Relaxed structures: In4TeSeS2

In In4TeSeS2, every In atom was replaced by Al or Ga. Each began in the structure of In4TeSeS2, and the atoms and the lattice relaxed within its symmetry.

Al4TeSeS2 (P1), relaxed in rev-vdW-DF2 (Quantum ESPRESSO):
16
Lattice="-0.8344 3.751 6.4502 1.0107 3.7348 -6.4159 -8.4767 -2.0497 -0.0009" pbc="T T T"
S -0.195 3.816 -4.427
S -4.131 1.67 -3.777
Al -7.872 -0.038 -3.155
Al -7.805 3.543 -3.162
Al -5.26 3.478 -2.833
S -0.721 1.951 -1.214
S -0.598 5.7 -1.189
Se -4.428 -0.211 -0.529
Se -4.394 3.54 -0.535
Al -8.281 1.741 -0.079
Al -8.383 -1.981 -0.007
Al -5.736 1.679 0.313
Al -5.653 5.447 0.42
Te -1.502 3.858 1.96
Te -4.671 1.657 2.722
Al -6.151 3.651 3.628

Al4TeSeS2 (P1), relaxed in r2SCAN+D3(BJ) (VASP):
16
Lattice="-0.83 3.7287 6.4115 1.0117 3.7149 -6.378 -8.5056 -2.0435 -0.0069" pbc="T T T"
S -0.163 3.798 -4.401
S -4.175 1.655 -3.761
Al -7.894 -0.037 -3.144
Al -7.822 3.514 -3.147
Al -5.281 3.45 -2.817
S -0.684 1.941 -1.205
S -0.563 5.671 -1.18
Se -4.486 -0.217 -0.533
Se -4.443 3.516 -0.535
Al -8.299 1.729 -0.089
Al -8.404 -1.975 -0.013
Al -5.76 1.666 0.304
Al -5.676 5.41 0.416
Te -1.465 3.834 1.949
Te -4.719 1.643 2.7
Al -6.175 3.63 3.601

Ga4TeSeS2 (P1), relaxed in rev-vdW-DF2 (Quantum ESPRESSO):
16
Lattice="-0.8446 3.7768 6.4933 0.9981 3.7602 -6.4618 -8.2481 -2.0421 0.0293" pbc="T T T"
S -0.205 3.827 -4.449
S -3.997 1.71 -3.785
Ga -7.57 3.596 -3.159
Ga -7.617 -0.043 -3.149
Ga -5.154 3.541 -2.845
S -0.718 1.957 -1.219
S -0.615 5.721 -1.195
Se -4.3 -0.177 -0.523
Se -4.271 3.584 -0.533
Ga -8.12 -1.984 0.03
Ga -8.034 1.766 -0.023
Ga -5.618 1.717 0.345
Ga -5.536 5.505 0.428
Te -1.486 3.874 1.981
Te -4.556 1.691 2.751
Ga -6.036 3.68 3.657

Ga4TeSeS2 (P1), relaxed in r2SCAN+D3(BJ) (VASP):
16
Lattice="-0.8384 3.7437 6.437 1.0022 3.7296 -6.4057 -8.2952 -2.0352 0.0214" pbc="T T T"
S -0.163 3.802 -4.41
S -4.058 1.681 -3.755
Ga -7.648 -0.05 -3.133
Ga -7.59 3.56 -3.14
Ga -5.188 3.501 -2.824
S -0.675 1.945 -1.208
S -0.57 5.681 -1.187
Se -4.374 -0.191 -0.522
Se -4.333 3.545 -0.531
Ga -8.154 -1.974 0.023
Ga -8.06 1.748 -0.036
Ga -5.661 1.695 0.334
Ga -5.58 5.446 0.426
Te -1.442 3.843 1.96
Te -4.618 1.668 2.721
Ga -6.079 3.638 3.622
